Relaxed structures from a DFT study of interstitial W in AlF3 (R-3c)

They can include metastable forms and reference structures, such as a clean host or a free molecule. Learned potentials proposed many of the starting structures, and made any amorphous part.

A periodic cell (Al16F48W, charge +5, atomic moments summing to 1 μB), relaxed in r2SCAN:
65
Lattice="-4.884 -8.4593 0 -9.768 0 0 -4.884 -2.8198 -8.323" pbc="T T T"
Al -14.73 -11.262 -8.301
Al -12.111 -7.182 -8.232
Al -17.079 -7.126 -8.243
F -11.905 -5.62 -7.452
F -9.217 -9.833 -7.372
F -13.674 -7.362 -7.358
F -6.323 -3.044 -7.366
F -8.847 -3.996 -7.277
F -11.259 -3.137 -7.315
F -14.201 -9.905 -7.207
F -16.14 -8.196 -7.223
F -11.154 -8.227 -7.246
F -8.768 -7.259 -7.214
F -6.743 -5.692 -7.219
F -13.74 -3.873 -7.212
Al -7.3 -4.207 -6.604
Al -9.659 -8.514 -6.306
Al -14.687 -8.425 -6.263
Al -12.227 -4.212 -6.308
F -10.699 -9.659 -5.266
F -10.745 -4.739 -5.327
F -7.782 -2.838 -5.26
F -8.299 -8.78 -5.225
F -13.193 -8.586 -5.225
F -10.299 -7.245 -5.171
F -15.128 -6.907 -5.166
F -13.161 -5.312 -5.218
F -12.555 -2.841 -5.185
F -15.576 -9.469 -5.109
F -8.24 -5.166 -5.006
F -6.104 -4.329 -4.972
Al -12.089 -9.461 -4.298
Al -17.089 -9.841 -4.204
Al -10.063 -5.882 -4.182
Al -14.421 -5.686 -4.122
W -7.564 -3.905 -3.598
F -9.495 -4.26 -3.255
F -8.559 -2.045 -3.333
F -6.959 -8.37 -3.156
F -6.271 -2.524 -3.197
F -11.693 -8.398 -3.051
F -8.86 -6.646 -3.08
F -11.391 -5.915 -3.089
F -6.616 -5.538 -3.076
F -4.439 -4.256 -3.081
F -11.214 -2.452 -3.106
F -3.865 -1.773 -3.123
F -13.715 -6.801 -3.012
Al -7.443 -7.184 -1.961
Al -10.006 -2.83 -1.981
Al -12.236 -7.023 -1.937
Al -4.666 -2.816 -1.931
F -8.132 -3.474 -1.664
F -5.86 -7.399 -1.14
F -5.338 -1.428 -1.061
F -8.364 -8.258 -0.975
F -13.135 -8.227 -1.029
F -10.742 -7.294 -1.016
F -7.755 -5.741 -0.954
F -12.733 -5.629 -0.97
F -10.7 -4.027 -0.981
F -5.832 -3.921 -1.05
F -3.257 -3.097 -0.957
F -10.071 -1.443 -1.019
Al -14.58 -8.403 -0.027

A periodic cell (Al16F48W, charge +4, atomic moments summing to 2 μB), relaxed in r2SCAN:
65
Lattice="-4.884 -8.4593 0 -9.768 0 0 -4.884 -2.8198 -8.323" pbc="T T T"
Al -14.7 -11.263 -8.318
Al -17.081 -7.081 -8.251
Al -12.112 -7.153 -8.237
F -13.671 -7.355 -7.394
F -11.811 -5.655 -7.356
F -6.262 -3.108 -7.38
F -14.22 -9.862 -7.274
F -9.21 -9.863 -7.327
F -11.166 -8.246 -7.265
F -8.789 -7.309 -7.289
F -8.836 -3.953 -7.268
F -13.679 -3.925 -7.268
F -11.229 -3.149 -7.313
F -16.142 -8.159 -7.234
F -6.87 -5.646 -7.136
Al -7.318 -4.107 -6.477
Al -9.657 -8.509 -6.298
Al -14.684 -8.411 -6.289
Al -12.203 -4.219 -6.285
F -7.698 -2.646 -5.416
F -13.201 -8.572 -5.267
F -10.229 -7.152 -5.252
F -10.646 -9.586 -5.209
F -15.569 -9.49 -5.151
F -8.262 -8.751 -5.228
F -15.111 -6.925 -5.218
F -13.195 -5.285 -5.204
F -10.748 -4.653 -5.232
F -12.581 -2.818 -5.222
F -8.296 -5.088 -4.931
F -6.114 -4.341 -4.916
Al -12.169 -9.613 -4.4
Al -17.066 -9.853 -4.218
Al -9.985 -5.85 -4.183
Al -14.481 -5.695 -4.123
F -8.61 -2.163 -3.365
W -7.509 -4.032 -3.348
F -11.821 -8.516 -3.113
F -6.884 -8.446 -3.129
F -8.781 -6.718 -3.127
F -11.35 -6.015 -3.149
F -6.44 -5.799 -3.115
F -4.427 -4.262 -3.072
F -6.252 -2.558 -3.128
F -11.194 -2.515 -3.146
F -3.841 -1.767 -3.142
F -13.712 -6.803 -3.032
F -9.463 -4.404 -3.002
Al -7.362 -7.192 -1.994
Al -12.223 -7.07 -2.001
Al -9.948 -2.797 -2.005
Al -4.671 -2.808 -1.971
F -8.151 -3.335 -1.441
F -10.722 -7.362 -1.092
F -5.826 -7.376 -1.098
F -5.83 -3.929 -1.06
F -10.074 -1.369 -1.101
F -5.301 -1.432 -1.056
F -13.112 -8.2 -1.005
F -8.316 -8.221 -0.974
F -7.718 -5.69 -1.046
F -12.632 -5.623 -1.02
F -3.277 -3.089 -0.979
F -10.702 -3.891 -0.908
Al -14.554 -8.417 -0.02

A periodic cell (Al16F48W), relaxed in r2SCAN:
65
Lattice="-4.884 -8.4593 0 -9.768 0 0 -4.884 -2.8198 -8.323" pbc="T T T"
Al -14.58 -11.257 -8.313
Al -12.058 -7.181 -8.233
Al -7.345 -7.108 -8.209
F -9.414 -9.977 -7.332
F -13.582 -7.401 -7.268
F -8.803 -7.436 -7.298
F -13.367 -4.132 -7.283
F -11.128 -3.171 -7.306
F -14.17 -9.876 -7.243
F -11.203 -8.275 -7.184
F -16.073 -8.163 -7.184
F -11.58 -5.768 -7.186
F -6.94 -5.688 -7.166
F -8.738 -3.895 -7.224
F -6.418 -3.089 -7.12
Al -9.706 -8.565 -6.267
Al -14.572 -8.469 -6.209
Al -12.032 -4.29 -6.178
Al -7.331 -4.246 -6.133
F -8.238 -8.814 -5.294
F -12.574 -2.827 -5.268
F -10.603 -9.622 -5.153
F -13.075 -8.79 -5.239
F -14.973 -7.052 -5.187
F -10.086 -7.062 -5.183
F -5.795 -4.568 -5.222
F -10.599 -4.501 -5.223
F -15.553 -9.535 -5.135
F -13.084 -5.314 -5.134
F -8.239 -5.321 -5.087
F -7.705 -2.829 -5.083
Al -17.087 -9.865 -4.226
Al -12.034 -9.822 -4.187
Al -14.576 -5.638 -4.158
Al -9.699 -5.547 -4.099
F -6.944 -8.42 -3.197
F -11.573 -8.341 -3.181
F -6.309 -5.95 -3.186
F -11.2 -5.829 -3.186
F -11.278 -2.544 -3.222
F -13.576 -6.709 -3.111
F -8.808 -6.692 -3.074
F -9.388 -4.153 -3.053
F -4.401 -4.235 -3.116
F -6.241 -2.475 -3.057
F -3.844 -1.759 -3.137
F -8.486 -1.503 -3.083
Al -7.352 -6.998 -2.157
Al -12.053 -6.921 -2.142
Al -4.809 -2.85 -2.049
Al -10.37 -2.536 -1.747
F -5.917 -7.288 -1.155
F -10.643 -7.308 -1.059
F -8.307 -8.059 -1.033
F -12.992 -7.897 -1.034
F -7.689 -5.68 -1.006
F -12.568 -5.597 -1.048
F -5.749 -3.978 -0.975
F -8.098 -3.377 -1.02
F -3.416 -3.213 -1.002
W -8.372 -1.419 -1.028
F -5.253 -1.411 -1.023
F -1.811 -1.391 -1.001
F -10.795 -3.978 -0.887
Al -0.581 -0.223 -0.239

A periodic cell (Al16F48W, charge -1, atomic moments summing to 0.9 μB), relaxed in r2SCAN:
65
Lattice="-4.884 -8.4593 0 -9.768 0 0 -4.884 -2.8198 -8.323" pbc="T T T"
Al -18.851 -11.131 -8.183
F -17.267 -10.333 -7.986
F -8.622 -3.933 -7.44
F -6.217 -3.235 -7.363
F -14.217 -9.903 -7.287
F -16.105 -8.152 -7.336
F -11.297 -8.128 -7.342
F -13.688 -7.395 -7.316
F -8.813 -7.4 -7.327
F -11.769 -5.738 -7.269
F -6.904 -5.718 -7.311
F -9.589 -9.828 -7.159
F -13.563 -4.075 -7.223
F -10.927 -3.448 -7.22
Al -7.264 -4.204 -6.353
Al -14.688 -8.467 -6.296
Al -9.858 -8.399 -6.258
Al -12.137 -4.322 -6.225
F -15.166 -7.018 -5.342
F -10.28 -6.996 -5.294
F -8.394 -5.253 -5.279
F -5.87 -4.493 -5.293
F -12.649 -2.814 -5.346
F -7.751 -2.792 -5.271
F -15.699 -9.515 -5.245
F -10.815 -9.493 -5.214
F -13.284 -8.791 -5.197
F -8.391 -8.772 -5.222
F -13.215 -5.326 -5.196
F -10.811 -4.557 -5.11
Al -4.981 -5.602 -4.282
Al -12.259 -1.449 -4.256
Al -12.198 -9.859 -4.19
Al -9.851 -5.684 -4.158
F -6.553 -5.893 -3.394
F -13.874 -6.701 -3.296
F -11.223 -2.627 -3.337
F -11.648 -8.522 -3.186
F -6.946 -8.475 -3.186
F -8.85 -6.824 -3.241
F -4.537 -4.255 -3.164
F -6.357 -2.54 -3.167
F -8.803 -1.791 -3.155
F -3.883 -1.813 -3.195
F -11.228 -6.035 -3.116
F -9.291 -4.303 -3.141
Al -7.453 -6.926 -2.196
W -14.495 -8.382 -2.132
Al -9.865 -2.974 -2.138
Al -4.914 -2.854 -2.129
Al -12.27 -7.319 -1.673
F -5.988 -6.889 -1.288
F -10.559 -1.63 -1.294
F -7.974 -5.542 -1.162
F -8.244 -8.091 -1.086
F -10.565 -7.424 -1.133
F -12.663 -5.598 -1.136
F -10.798 -4.044 -1.094
F -5.966 -3.892 -1.091
F -3.48 -3.184 -1.089
F -5.259 -1.421 -1.122
F -8.423 -3.125 -1.045
Al -7.399 -4.232 -0.056
Al -12.248 -4.273 -0.042
Al -4.786 -0.041 -0.042

A periodic cell (Al16F48W, charge -1, atomic moments summing to 1 μB), relaxed in r2SCAN:
65
Lattice="-4.884 -8.4593 0 -9.768 0 0 -4.884 -2.8198 -8.323" pbc="T T T"
Al -16.999 -7.193 -8.292
Al -12.237 -7.122 -8.26
F -14.314 -9.992 -7.319
F -9.311 -9.911 -7.26
F -13.67 -7.488 -7.303
F -8.733 -7.43 -7.296
F -13.639 -3.927 -7.261
F -6.258 -3.203 -7.299
F -16.096 -8.286 -7.249
F -11.195 -8.185 -7.239
F -6.724 -5.807 -7.21
F -11.807 -5.711 -7.216
F -8.544 -4.144 -7.163
F -11.326 -3.065 -7.085
Al -14.623 -8.588 -6.272
Al -9.708 -8.497 -6.238
Al -12.229 -4.284 -6.167
Al -7.177 -4.341 -6.184
F -13.164 -8.874 -5.268
F -8.202 -8.816 -5.299
F -5.726 -4.583 -5.259
F -15.557 -9.647 -5.18
F -10.706 -9.558 -5.178
F -15.023 -7.122 -5.232
F -10.118 -7.09 -5.204
F -13.13 -5.451 -5.216
F -10.703 -4.618 -5.23
F -7.657 -2.885 -5.203
F -8.192 -5.389 -5.104
F -12.623 -2.899 -5.097
Al -16.991 -9.87 -4.19
Al -9.708 -5.679 -4.167
Al -14.565 -5.644 -4.157
Al -7.307 -1.447 -4.2
F -11.798 -8.461 -3.184
F -6.713 -8.381 -3.196
F -13.677 -6.848 -3.182
F -11.206 -5.99 -3.19
F -6.298 -5.903 -3.21
F -4.34 -4.344 -3.174
F -6.37 -2.532 -3.151
F -3.676 -1.53 -3.161
F -8.723 -6.751 -3.118
F -9.302 -4.264 -3.134
F -11.14 -2.505 -3.089
F -8.738 -1.787 -3.127
Al -12.265 -7.034 -2.162
Al -7.191 -6.96 -2.156
Al -9.734 -2.881 -2.066
Al -5.619 -2.324 -1.576
F -13.266 -8.06 -1.069
F -5.761 -7.306 -1.075
F -10.871 -7.247 -1.09
F -7.705 -5.566 -1.124
F -3.199 -3.406 -1.083
F -8.058 -7.845 -0.979
F -12.657 -5.713 -1.043
F -10.652 -4.036 -1.015
F -5.974 -3.934 -0.973
F -8.364 -3.215 -0.988
F -10.193 -1.437 -1.042
W -3.572 -1.402 -1.017
F -6.87 -1.307 -0.91
Al -5.4 -0.132 -0.154
Al -9.736 -0.005 -0.01

A periodic cell (Al16F48W, charge -3, atomic moments summing to 0.8 μB), relaxed in r2SCAN:
65
Lattice="-4.884 -8.4593 0 -9.768 0 0 -4.884 -2.8198 -8.323" pbc="T T T"
Al -12.322 -7.081 -8.318
Al -9.81 -2.824 -8.292
Al -4.97 -2.815 -8.283
Al -7.406 -7.044 -8.17
F -6.949 -5.396 -7.65
F -9.15 -7.56 -7.65
F -15.911 -8.285 -7.534
F -11.402 -8.216 -7.301
F -11.807 -5.668 -7.295
F -13.601 -3.88 -7.322
F -11.242 -3.128 -7.262
F -14.168 -9.923 -7.233
F -9.446 -9.904 -7.236
F -13.691 -7.332 -7.208
F -8.915 -3.922 -7.2
F -6.39 -3.143 -7.216
Al -14.679 -8.515 -6.253
Al -9.891 -8.46 -6.288
F -7.534 -7.12 -6.26
Al -12.159 -4.257 -6.235
Al -7.442 -4.23 -6.168
F -10.208 -7.032 -5.323
F -13.293 -5.209 -5.262
F -15.752 -9.58 -5.249
F -10.944 -9.347 -5.162
F -8.514 -8.983 -5.197
F -13.296 -8.787 -5.151
F -15.103 -7.262 -5.166
F -10.737 -4.637 -5.247
F -5.003 -3.017 -5.165
F -7.853 -2.683 -5.201
F -12.439 -2.89 -5.118
W -7.024 -6.076 -4.611
Al -5.096 -4.603 -4.606
Al -12.285 -9.825 -4.106
Al -9.546 -5.681 -4.136
Al -2.517 -1.418 -4.148
F -6.965 -8.395 -3.214
F -13.577 -6.724 -3.129
F -11.141 -5.971 -3.136
F -9.472 -4.135 -3.071
F -6.385 -2.439 -3.052
F -8.824 -1.714 -3.053
F -11.81 -8.497 -3.012
F -4.433 -4.161 -3.009
F -11.269 -2.365 -3.034
F -3.907 -1.72 -3.035
F -9.193 -7.314 -2.822
F -6.262 -5.97 -2.595
Al -12.252 -6.978 -2.112
Al -7.575 -7.034 -2.072
Al -9.859 -2.802 -2.025
Al -4.951 -2.8 -2.014
F -13.308 -8.046 -0.99
F -10.86 -7.409 -0.956
F -8.053 -5.665 -0.96
F -12.604 -5.588 -1.038
F -10.866 -3.875 -1.047
F -6.05 -3.88 -1.049
F -3.576 -3.163 -0.989
F -8.423 -3.142 -0.984
F -10.215 -1.396 -0.999
F -5.405 -1.412 -0.986
F -8.322 -8.253 -0.891
F -6.083 -7.484 -0.924

A periodic cell (Al16F48W, charge -3, atomic moments summing to 0.9 μB), relaxed in r2SCAN:
65
Lattice="-4.884 -8.4593 0 -9.768 0 0 -4.884 -2.8198 -8.323" pbc="T T T"
Al -10.697 -10.963 -8.067
W -15.303 -4.923 -7.956
F -12.054 -10.198 -7.399
F -10.966 -8.048 -7.384
F -13.37 -7.968 -7.349
F -13.465 -3.948 -7.269
F -8.843 -3.933 -7.342
F -11.196 -3.314 -7.306
F -14.459 -10.035 -7.169
F -9.438 -9.917 -7.224
F -16.038 -8.166 -7.198
F -8.605 -7.41 -7.218
F -11.753 -5.794 -7.185
F -14.304 -6.067 -6.812
Al -7.333 -4.315 -6.368
Al -14.634 -8.54 -6.217
Al -9.684 -8.464 -6.247
Al -12.184 -4.319 -6.219
F -8.341 -5.369 -5.271
F -8.309 -8.862 -5.187
F -10.181 -7.064 -5.244
F -10.733 -4.578 -5.212
F -12.609 -2.857 -5.212
F -7.715 -2.917 -5.183
F -15.652 -9.618 -5.139
F -10.78 -9.476 -5.14
F -13.251 -8.902 -5.132
F -5.843 -4.589 -5.12
F -15.046 -7.247 -5.013
F -13.071 -5.293 -4.985
Al -14.637 -5.696 -4.176
Al -9.774 -5.672 -4.188
Al -12.19 -1.485 -4.139
Al -7.366 -1.496 -4.121
F -6.388 -5.99 -3.253
F -9.272 -4.255 -3.251
F -6.943 -8.461 -3.191
F -8.764 -6.761 -3.234
F -11.218 -6.115 -3.188
F -3.893 -1.787 -3.16
F -11.835 -8.528 -3.094
F -13.676 -6.72 -3.09
F -4.483 -4.282 -3.102
F -11.256 -2.628 -3.143
F -6.302 -2.54 -3.133
F -8.783 -1.88 -3.075
Al -7.355 -7.046 -2.165
Al -4.876 -2.861 -2.098
Al -12.307 -7.099 -2.001
Al -9.887 -3.067 -1.957
F -10.463 -4.687 -1.278
F -8.566 -7.922 -1.163
F -5.854 -7.103 -1.202
F -7.719 -5.578 -1.233
F -13.293 -8.143 -1.075
F -5.884 -3.895 -1.065
F -3.495 -3.222 -1.106
F -5.312 -1.42 -1.115
F -10.881 -7.429 -0.992
F -12.653 -5.621 -1.023
F -8.25 -3.243 -0.977
F -1.843 -0.845 -0.943
Al -7.27 -4.331 -0.007
Al -11.993 -4.116 -0.036
Al -4.94 -0.031 -0.025

A periodic cell (Al38F114W, charge +4, atomic moments summing to 1.9 μB), relaxed in r2SCAN:
153
Lattice="0 0 -12.4844 7.326 9.8692 4.1615 12.21 -1.4099 -4.1615" pbc="T T T"
F 12.6 0.064 -15.664
Al 12.183 1.246 -14.451
F 11.157 0.24 -13.517
F 6.307 0.279 -13.468
F 8.756 1.046 -13.518
F 13.674 1.053 -13.541
F 11.843 2.749 -13.507
F 16.206 5.292 -13.473
Al 9.72 -0.058 -12.45
Al 4.856 -0.013 -12.455
Al 12.312 4.12 -12.395
F 12.549 5.656 -11.581
F 3.381 -0.318 -11.488
F 10.205 1.382 -11.461
F 8.359 3.152 -11.462
F 10.794 3.867 -11.535
F 15.669 7.353 -11.474
F 18.078 8.165 -11.482
F 10.763 -1.116 -11.442
F 8.297 -0.336 -11.424
F 5.318 1.377 -11.401
F 13.289 3.104 -11.402
F 5.874 3.868 -11.439
F 15.702 3.865 -11.432
F 3.45 3.073 -11.338
Al 9.774 2.784 -10.416
Al 14.738 2.775 -10.359
Al 12.205 7.062 -10.405
Al 17.111 7.055 -10.441
Al 4.955 2.768 -10.327
F 11.787 -0.056 -9.38
F 1.988 0.013 -9.386
F 8.781 1.714 -9.369
F 11.238 2.47 -9.38
F 9.382 4.224 -9.407
F 6.373 5.94 -9.353
F 11.217 5.956 -9.36
F 16.141 5.954 -9.39
F 13.653 6.646 -9.421
F 8.761 6.745 -9.405
F 16.633 8.427 -9.363
F 6.872 -0.053 -9.332
F 3.92 1.709 -9.309
F 13.682 1.715 -9.342
F 6.382 2.469 -9.335
F 4.495 4.211 -9.349
F 14.251 4.197 -9.335
F 11.789 8.452 -9.349
Al 12.222 1.329 -8.377
Al 14.728 5.649 -8.382
Al 9.716 5.667 -8.392
Al 2.478 1.369 -8.293
Al 7.355 1.368 -8.313
Al 4.972 5.591 -8.274
F 3.482 0.278 -7.267
F 8.352 0.256 -7.321
F 13.23 0.352 -7.256
F 1.016 1.056 -7.297
F 5.914 1.07 -7.252
F 10.788 1.054 -7.3
F 2.902 2.778 -7.256
F 7.799 2.761 -7.258
F 12.684 2.771 -7.27
F 5.906 4.482 -7.261
F 10.716 4.547 -7.28
F 15.67 4.565 -7.28
F 8.337 5.257 -7.315
F 13.245 5.357 -7.267
F 5.373 7.027 -7.269
F 10.168 7.04 -7.295
F 15.056 7.047 -7.306
F 8.264 8.807 -7.318
F 13.164 8.759 -7.232
Al 12.209 4.226 -6.544
Al 9.778 -0.11 -6.326
Al 7.335 4.183 -6.262
Al 14.64 8.449 -6.254
Al 9.685 8.498 -6.319
Al 4.903 0.064 -6.166
F 9.315 1.292 -5.25
F 6.349 8.164 -5.254
F 11.162 8.234 -5.275
F 6.344 -0.32 -5.167
F 11.192 -0.332 -5.248
F 4.446 1.441 -5.157
F 6.382 3.122 -5.15
F 8.826 3.797 -5.248
F 3.943 3.9 -5.166
F 6.963 5.611 -5.224
F 16.673 5.599 -5.229
F 13.581 7.327 -5.188
F 18.547 7.324 -5.248
F 8.784 7.385 -5.233
F 16.049 8.057 -5.207
F 14.196 1.51 -5.146
F 11.336 3.188 -5.084
F 11.669 5.614 -5.085
F 13.491 4.035 -5.007
Al 9.51 2.59 -4.187
Al 17.123 7.002 -4.217
Al 7.314 7.079 -4.242
Al 12.145 7.37 -4.207
Al 14.914 2.724 -4.116
Al 4.917 2.82 -4.112
W 12.097 4.327 -3.534
F 10.121 4.219 -3.294
F 8.331 5.978 -3.166
F 5.911 6.734 -3.18
F 10.789 6.729 -3.166
F 7.791 8.433 -3.154
F 17.557 8.388 -3.176
F 2.893 0.048 -3.092
F 7.774 0.002 -3.107
F 5.866 1.708 -3.064
F 10.781 1.866 -3.116
F 3.457 2.545 -3.06
F 8.246 2.483 -3.058
F 5.371 4.234 -3.111
F 15.062 4.197 -3.105
F 13.21 5.891 -3.131
F 15.655 6.652 -3.143
F 13.168 2.629 -3.043
F 12.697 8.471 -3.034
Al 2.457 1.436 -2.063
Al 4.955 5.661 -2.137
Al 9.627 5.764 -2.056
Al 7.339 9.828 -2.11
Al 7.267 1.346 -2.001
Al 14.847 5.646 -1.956
F 11.385 5.029 -1.596
F 13.694 4.523 -1.069
F 3.923 4.578 -1.065
F 8.836 4.561 -1.069
F 6.368 5.298 -1.067
F 14.223 7.019 -1.058
F 16.09 8.733 -1.075
F 8.778 9.515 -1.056
F 1.429 0.391 -1.024
F 3.87 1.124 -0.997
F 6.904 2.803 -1.008
F 9.444 7.059 -0.979
F 11.227 8.82 -1
Al 19.501 8.451 -0.061
Al 7.318 4.21 0.021
Al 14.67 8.463 0.014
Al 9.783 8.533 0.056
F 7.77 5.631 1.01
F 5.871 7.327 1.016
F 8.322 8.137 1.018
F 13.235 8.1 1.035
F 10.769 7.419 1.071
Al 7.315 7.042 2.049
F 6.873 8.461 3.071

A periodic cell (Al38F114W, charge +2, atomic moments summing to 1.9 μB), relaxed in r2SCAN:
153
Lattice="0 0 -12.4844 7.326 9.8692 4.1615 12.21 -1.4099 -4.1615" pbc="T T T"
F 12.591 0.061 -15.618
Al 12.155 1.346 -14.477
F 6.305 0.298 -13.474
F 8.743 1.052 -13.487
F 13.658 1.111 -13.55
F 11.819 2.832 -13.539
F 11.209 0.293 -13.44
F 16.123 5.332 -13.438
Al 4.868 0.002 -12.447
Al 9.741 -0.029 -12.434
Al 12.21 4.23 -12.44
F 3.409 -0.304 -11.455
F 10.757 -1.115 -11.419
F 8.31 -0.343 -11.406
F 5.332 1.391 -11.391
F 10.182 1.389 -11.408
F 8.339 3.158 -11.435
F 13.243 3.18 -11.434
F 5.887 3.891 -11.412
F 10.784 3.861 -11.433
F 15.685 3.894 -11.408
F 12.604 5.65 -11.433
F 15.663 7.375 -11.435
F 18.093 8.163 -11.437
F 3.46 3.056 -11.345
Al 9.754 2.811 -10.383
Al 14.667 2.813 -10.384
Al 12.209 7.068 -10.383
Al 17.122 7.065 -10.407
Al 4.94 2.792 -10.326
F 11.742 -0.047 -9.363
F 1.951 0.062 -9.379
F 13.622 1.719 -9.388
F 9.329 4.264 -9.388
F 16.149 5.965 -9.363
F 13.679 6.71 -9.388
F 8.74 6.776 -9.363
F 6.876 -0.007 -9.33
F 3.905 1.73 -9.301
F 8.759 1.746 -9.333
F 6.359 2.493 -9.312
F 11.189 2.476 -9.32
F 4.487 4.226 -9.325
F 14.24 4.224 -9.321
F 6.334 5.978 -9.341
F 11.201 5.993 -9.32
F 16.662 8.446 -9.342
F 11.784 8.462 -9.335
Al 12.195 1.322 -8.358
Al 9.699 5.698 -8.358
Al 14.736 5.672 -8.359
Al 2.442 1.415 -8.299
Al 7.334 1.396 -8.285
Al 4.924 5.63 -8.272
F 3.455 0.333 -7.251
F 8.328 0.285 -7.293
F 13.225 0.338 -7.268
F 0.998 1.078 -7.273
F 10.77 1.053 -7.255
F 2.864 2.824 -7.274
F 12.714 2.755 -7.331
F 10.68 4.532 -7.332
F 15.682 4.573 -7.255
F 8.332 5.298 -7.267
F 13.236 5.404 -7.332
F 5.357 7.053 -7.256
F 10.179 7.066 -7.254
F 15.073 7.055 -7.267
F 8.3 8.824 -7.291
F 5.898 1.102 -7.229
F 7.787 2.799 -7.242
F 5.91 4.548 -7.244
F 13.182 8.777 -7.243
Al 12.21 4.231 -6.659
Al 9.738 -0.071 -6.255
Al 9.723 8.523 -6.255
Al 4.881 0.063 -6.164
Al 7.337 4.208 -6.22
Al 14.627 8.462 -6.22
F 11.161 -0.32 -5.194
F 9.162 1.259 -5.15
F 4.43 1.442 -5.152
F 14.285 1.479 -5.176
F 6.337 3.14 -5.168
F 8.789 3.81 -5.176
F 3.877 3.894 -5.172
F 6.966 5.624 -5.174
F 16.677 5.597 -5.194
F 18.523 7.348 -5.208
F 8.794 7.415 -5.195
F 13.557 7.404 -5.174
F 6.354 8.139 -5.207
F 16.04 8.076 -5.175
F 6.318 -0.302 -5.14
F 11.162 8.356 -5.149
F 11.108 2.73 -5.047
F 14.062 4.026 -5.045
F 11.463 5.934 -5.046
Al 12.183 -1.39 -4.174
W 12.207 4.236 -4.167
Al 17.092 7.017 -4.174
Al 7.357 7.065 -4.174
Al 9.573 2.604 -4.117
Al 4.893 2.834 -4.124
Al 14.938 2.76 -4.116
Al 12.12 7.326 -4.117
F 13.141 2.571 -3.237
F 10.305 4.253 -3.234
F 13.184 5.868 -3.233
F 2.875 0.025 -3.081
F 7.753 0.007 -3.089
F 5.865 1.738 -3.068
F 3.452 2.526 -3.081
F 5.358 4.251 -3.132
F 8.41 5.986 -3.134
F 15.632 6.643 -3.133
F 5.935 6.73 -3.129
F 7.792 8.45 -3.113
F 17.513 8.415 -3.129
F 10.648 1.72 -2.951
F 8.243 2.527 -3.023
F 15.166 4.132 -2.95
F 12.718 8.517 -3.022
F 10.817 6.839 -2.95
Al 2.457 1.432 -2.059
Al 4.962 5.65 -2.094
Al 7.326 9.839 -2.083
Al 7.274 1.377 -2.003
Al 14.738 5.624 -1.991
Al 9.739 5.722 -1.991
F 8.784 4.536 -1.065
F 13.618 4.591 -1.053
F 6.403 5.33 -1.055
F 11.194 5.269 -1.053
F 14.188 7.045 -1.066
F 16.067 8.71 -1.055
F 1.417 0.402 -1.013
F 3.882 1.099 -1.007
F 6.872 2.804 -0.979
F 4.098 4.487 -0.989
F 9.3 7.068 -0.954
F 11.192 8.823 -1.001
F 8.751 9.547 -1.018
Al 7.33 4.228 0.024
Al 14.649 8.458 0.024
Al 9.757 8.5 0.051
F 5.864 7.358 1.048
F 13.217 8.118 1.048
F 7.761 5.648 1.05
F 10.764 7.407 1.076
F 8.309 8.162 1.066
Al 7.3 7.066 2.078
F 6.87 8.485 3.115
